Relaxed structures: KRbCd2O3

In KRbCd2O3 at 3 GPa, every Cd atom was replaced by Cr, Mn or Cu. Each began in the structure of KRbCd2O3, and the atoms and the lattice relaxed at 3 GPa within its symmetry.

KRbCd2O3 (R-3m), at 3 GPa, relaxed in PBE:
{"group": "R-3m", "cell": {"a": 6.534, "c": 13.49}, "sites": [["Cd", "6c", 0, 0, 0.2297], ["K", "3b", 0, 0, 0.5], ["O", "9d", 0, 0.5, 0.5], ["Rb", "3a", 0, 0, 0]]}

KRbCr2O3 (R-3m), at 3 GPa, spin-polarized, relaxed in PBE:
{"group": "R-3m", "cell": {"a": 5.921, "c": 14.672}, "sites": [["Cr", "6c", 0, 0, 0.2112], ["K", "3b", 0, 0, 0.5], ["O", "9d", 0, 0.5, 0.5], ["Rb", "3a", 0, 0, 0]]}

KRbMn2O3 (R-3m), at 3 GPa, spin-polarized, relaxed in PBE:
{"group": "R-3m", "cell": {"a": 5.944, "c": 14.527}, "sites": [["K", "3b", 0, 0, 0.5], ["Mn", "6c", 0, 0, 0.2124], ["O", "9d", 0, 0.5, 0.5], ["Rb", "3a", 0, 0, 0]]}

KRbCu2O3 (R-3m), at 3 GPa, relaxed in PBE:
{"group": "R-3m", "cell": {"a": 6.033, "c": 14.302}, "sites": [["Cu", "6c", 0, 0, 0.2015], ["K", "3b", 0, 0, 0.5], ["O", "9d", 0, 0.5, 0.5], ["Rb", "3a", 0, 0, 0]]}
